Relaxed structures: IrPtGeSi

Films of IrPtGeSi with (100) faces were cut to different thicknesses. Each has the bulk's composition, and bare surfaces. Indices refer to the conventional cell of the ordered crystal (Pmn21). The in-plane lattice was held at the bulk's, and all atoms relaxed.

IrPtGeSi (Pmn21), relaxed in PBEsol (Quantum ESPRESSO):
{"group": "Pmn2_1", "cell": {"a": 3.594, "b": 5.484, "c": 6.098}, "sites": [["Ge", "2a", 0, 0.4295, 0.0823], ["Ir", "2a", 0, 0.758, 0.8015], ["Pt", "2a", 0, 0.2465, 0.6976], ["Si", "2a", 0, 0.938, 0.4186]]}

The (100) surface of IrPtGeSi (Pmn21), 5.4 Å film, relaxed in PBEsol (Quantum ESPRESSO):
12
Lattice="5.4838 0 0 0 6.098 0 0 0 16.5995" pbc="T T F"
Ge 2.417 2.585 6.382
Ir 4.193 4.342 6.629
Pt 1.418 4.81 6.585
Si 5.147 0.346 6.71
Ir 1.269 1.354 8.3
Pt 4.056 1.858 8.3
Si 0.271 3.604 8.3
Ge 3.002 5.607 8.3
Si 5.147 0.346 9.889
Ir 4.193 4.342 9.971
Pt 1.418 4.81 10.015
Ge 2.417 2.585 10.217

The (100) surface of IrPtGeSi (Pmn21), 7.2 Å film, relaxed in PBEsol (Quantum ESPRESSO):
16
Lattice="5.4838 0 0 0 6.098 0 0 0 18.3992" pbc="T T F"
Ge 2.462 2.594 6.284
Pt 1.491 4.801 6.637
Si 5.204 0.295 6.691
Ir 4.242 4.32 6.697
Ir 1.334 1.34 8.141
Pt 4.133 1.842 8.22
Si 0.338 3.594 8.321
Ge 3.066 5.606 8.366
Ge 2.418 2.557 10.033
Si 5.146 0.545 10.079
Pt 1.351 4.891 10.179
Ir 4.15 4.389 10.258
Ir 1.242 1.271 11.703
Si 0.28 3.344 11.708
Pt 3.993 1.752 11.762
Ge 3.022 5.643 12.116
